Crystal record: Th3Rh3Al2Ga (Amm2)

This crystal was derived from ThRhAl (P-62m) by replacing 33.3% of the Al by Ga in an ordered pattern.

Method
Structure relaxed by r2SCAN in our DFT code. Also run on that structure: LDA (VASP). Relaxed separately: PBEsol (our DFT code) and the machine-learned potential PET-MAD-S 1.6.

Computing times, on virtual CPUs of a shared Intel Xeon (Granite Rapids) server
Method | k-points | One run
r2SCAN (our DFT code) | 5×5×8 | 3.2 min on 1 CPU
r2SCAN (VASP) | 5×5×8 | not given
PBEsol (our DFT code) | 5×5×8 | 2.1 min on 1 CPU
LDA (VASP) | 5×5×8 | not given
r2SCAN+rVV10 (VASP) | 5×5×8 | not given
PET-MAD-S 1.6 | n/a | under 1 s on 1 CPU
One run is the wall time to compute the 9-atom cell from scratch, at fixed geometry with those k-points, plus any analysis of its bands, orbitals and charges, which differs between methods.

The density of states is a broadened average over interpolated bands, and can be 20% or more from the value at the Fermi level itself. The k-mesh alone can make changes of about 3% in the density of states, so its trend here is hardly resolved.

Properties
Property | Method and value
Formation energy (eV/atom) | r2SCAN gives −0.958, PBEsol gives −0.893, PET-MAD-S 1.6 gives −0.977
Volume per atom (Å³) | r2SCAN gives 20.44, PBEsol gives 19.89, PET-MAD-S 1.6 gives 20.53
Bulk modulus (GPa) | PET-MAD-S 1.6 gives 110
Density of states within 0.4 eV of E_F (states/eV per atom) | r2SCAN gives 0.61, PBEsol gives 0.65, LDA gives 0.66

It has no band gap in r2SCAN.

Stability
At 0 K, PET-MAD-S 1.6 finds no imaginary vibration in a supercell of 18 atoms. Its r2SCAN energy of mixing from ThRhAl and ThRhGa in the P-62m structure is −3 meV/atom.

Structure
The crystal is orthorhombic (Amm2). Its primitive cell in extended XYZ format, in Å:
9
Lattice="7.1557 -0.0093 0 -3.5859 6.211 0 0 0 4.1426" pbc="T T T"
Ga -2.764 4.787 0
Al 0.808 1.412 0
Al 5.528 -0.003 0
Rh 0.032 4.124 0
Rh 3.568 2.026 0
Rh -0.034 0.059 2.071
Th -1.513 2.621 2.071
Th 2.097 3.602 2.071
Th -0.599 6.187 2.071